Orthorhombic Fe3PtPd4Ni4 from first principles

The starting structure is that of Ni3Fe (Pm-3m), with 4/9 of the Ni replaced by Pd and 1/9 of the Ni replaced by Pt in one ordered arrangement.

How was it computed?
Structure relaxed by PBE in the program VASP. Relaxed separately: the machine-learned potential MACE-MPA-0.

Computing times, on virtual CPUs of a shared server
Method | k-points | One run
PBE (VASP) | 9×9×3 | 3.3 min on 12 CPUs
MACE-MPA-0 | n/a | under 1 s on 1 CPU
One run is the wall time to compute the 12-atom cell from scratch, at fixed geometry with those k-points, plus any analysis of its bands, orbitals and charges, which differs between methods.

The density of states is a broadened average over interpolated bands, and can be 20% or more from the value at the Fermi level itself. The spins were started parallel, and another order may lie lower. The k-mesh alone can make changes of about 3% in the density of states, so its trend here is hardly resolved.

Where are the atoms?
The crystal is orthorhombic (Pmm2). Its primitive cell in POSCAR format:
Fe3PtPd4Ni4
1.0
3.7346 0 0
0 3.7898 0
0 0 11.1724
Fe Ni Pd Pt
3 4 4 1
Direct
0 0 0.0131
0 0 0.3182
0 0 0.6687
0 0.5 0.1731
0.5 0 0.1725
0.5 0.5 0.3199
0 0.5 0.8414
0 0.5 0.4859
0.5 0 0.4866
0.5 0.5 0.6684
0.5 0 0.8396
0.5 0.5 0.0126

What does the calculation predict?
Property | Method and value
Formation energy (eV/atom) | PBE gives −0.094, MACE-MPA-0 gives −0.092
Spin moment per atom (μB) | PBE gives 1.12
Volume per atom (Å³) | PBE gives 13.18, MACE-MPA-0 gives 13.30
Bulk modulus (GPa) | MACE-MPA-0 gives 188
Density of states within 0.4 eV of E_F (states/eV per atom) | PBE gives 0.95

It has no band gap in PBE, and the states at the Fermi level are mainly Ni d, Fe d and Pd d.

What is known of its stability?
At 0 K, MACE-MPA-0 finds no imaginary vibration in a supercell of 48 atoms.